BeZn3S2Se2 (Pm)

BeZn3S2Se2 was derived from HgZn3S2Se2 (Pm; itself made from ZnS by substitution) by replacing Hg by Be.

Our DFT code relaxed the cell in HSE06, with our DFT code's soft PAW datasets, plane waves to 420 eV, Gaussian smearing of 0.02 eV, and energies, forces and stresses corrected to twice the k-points along each axis by r2SCAN's change. A copy was also relaxed with r2SCAN (our DFT code) and the machine-learned potential PET-MAD-S 1.6.

Computing times, on virtual CPUs of a shared AMD EPYC server
Method | k-points | One run
HSE06 (our DFT code) | 3×4×3 | 48 s on 1 CPU
r2SCAN (our DFT code) | 4×7×4 | 50 s on 1 CPU
rSCAN (VASP) | 4×7×4 | not given
MGGAC (VASP) | 4×7×4 | not given
HISS (our DFT code) | 3×4×3 | 85 s on 1 CPU
HSE06+BSE (VASP) | 6×10×6 | not given
PET-MAD-S 1.6 | n/a | under 1 s on 1 CPU
One run is the wall time to compute the 8-atom cell from scratch, at fixed geometry with those k-points, plus any analysis of its bands, orbitals and charges, which differs between methods. Semilocal runs correct the energies, forces and stresses of HSE06 (our DFT code) and HISS (our DFT code) for a coarse k-mesh, and a single run's time leaves them out. The time of a method with +BSE in its name includes its semilocal bands and screening, but not the run whose gap it borrows.

The formation energy's elemental references include the S8 molecule. The HSE06 k-mesh is coarse, which can put its gap about 0.05 eV off.

data_BeZn3S2Se2
_symmetry_space_group_name_H-M 'Pm'
_symmetry_Int_Tables_number 6
_cell_length_a 6.31
_cell_length_b 3.819
_cell_length_c 6.637
_cell_angle_alpha 90
_cell_angle_beta 90.07
_cell_angle_gamma 90
loop_
_atom_site_label
_atom_site_fract_x
_atom_site_fract_y
_atom_site_fract_z
S1 0.6132 0.5 0.1868
S2 0.6175 0 0.6438
Zn1 0.9849 0.5 0.1758
Zn2 0.509 0.5 0.8333
Zn3 0.9876 0 0.6568
Se1 0.1208 0.5 0.8362
Se2 0.1549 0 0.3309
Be1 0.512 0 0.3366

At 0 K, HSE06 finds no imaginary vibration at the zone centre.

Property | HSE06 | r2SCAN | PET-MAD-S 1.6
Band gap (eV) | 2.90 | 2.43 | n/a
Formation energy (eV/atom) | −0.901 | −0.910 | −0.937
Volume per atom (Å³) | 19.99 | 19.75 | 19.76
Bulk modulus (GPa) | n/a | n/a | 71
Harmonic-mean electron mass (m_e) | n/a | 0.218 | n/a

In HSE06 the gap is direct. LDA in the program GPAW disagrees on the band gap, giving 1.60 eV. Excitons were added by the Bethe-Salpeter equation (HSE06+BSE, in VASP), on r2SCAN bands moved rigidly to the gap of HSE06. The equation's k-mesh and limited bands can put its refractive index 5% off, or 10% near the absorption edge. HSE06's gap is often 1 to 3 eV too narrow in a wide-gap crystal, and about 1 eV in a thin film, which puts the excitons too low by as much, and an index up to 15% too high. In HSE06+BSE, the mean refractive index at 589 nm is 2.64.